Crystal record: Ni2Cu4SnSb7 (Pm)

This crystal was built from NiCu2Sn4 (R-3m) by replacing 87.5% of the Sn by Sb in an ordered pattern.

PBEsol: plane-wave DFT (VASP), gave the structure
PET-OMat-S: machine-learned potential, relaxed for itself

Computing times, on virtual CPUs of a shared Intel Xeon server
Method | k-points | One run
PBEsol (VASP) | 10×6×5 | not given
r2SCAN (VASP) | 10×6×5 | not given
PET-OMat-S | n/a | under 1 s on 1 CPU
PBEsol+DMFT (w2dynamics) | 8×6×4 | 18 min on 16 CPUs
One run is the wall time to compute the 14-atom cell from scratch, at fixed geometry with those k-points, plus any analysis of its bands, orbitals and charges, which differs between methods. DMFT's k-points and times are for primitive cells, which can have fewer atoms, and one run covers its bands and all the iterations of its loop.

The properties listed below are for a state with no moment on Ni. The density of states is a broadened average over interpolated bands, and can be 20% or more from the value at the Fermi level itself. The k-mesh alone changes the proportions of a cell here by 25.1%, so axial ratios and single lattice constants are uncertain by about that much.

Property | Method and value
Formation energy (eV/atom) | PBEsol gives −0.022, PET-OMat-S gives −0.004
Volume per atom (Å³) | PBEsol gives 19.82, PET-OMat-S gives 20.74
Bulk modulus (GPa) | PET-OMat-S gives 79
Density of states within 0.4 eV of E_F (states/eV per atom) | PBEsol gives 0.44

It has no band gap in PBEsol. Dynamical mean-field theory (PBEsol+DMFT in w2dynamics; U = 8.5 eV and J = 0.93 eV on Ni d; a static U of 2 eV on Sb p) describes the paramagnet at 600 K. Such results depend on U and J, and some true Mott insulators stay metals. The paramagnet is a Fermi liquid. It has a mass enhancement of 1.1 and no large unscreened d moment.

At 0 K, PET-OMat-S finds no imaginary vibration in a supercell of 28 atoms.

data_Ni2Cu4SnSb7
_symmetry_space_group_name_H-M 'Pm'
_symmetry_Int_Tables_number 6
_cell_length_a 7.273
_cell_length_b 4.195
_cell_length_c 9.422
_cell_angle_alpha 90
_cell_angle_beta 105.17
_cell_angle_gamma 90
loop_
_atom_site_label
_atom_site_fract_x
_atom_site_fract_y
_atom_site_fract_z
Ni1 0.9989 0 0.0043
Ni2 0.5009 0.5 0.9944
Cu1 0.9112 0 0.7291
Cu2 0.4039 0.5 0.7207
Cu3 0.0919 0 0.2807
Cu4 0.593 0.5 0.2699
Sb1 0.795 0 0.4014
Sb2 0.3054 0.5 0.3953
Sb3 0.1983 0 0.6031
Sn1 0.7016 0.5 0.6043
Sb4 0.1254 0.5 0.8787
Sb5 0.6262 0 0.8756
Sb6 0.8733 0.5 0.122
Sb7 0.3748 0 0.1205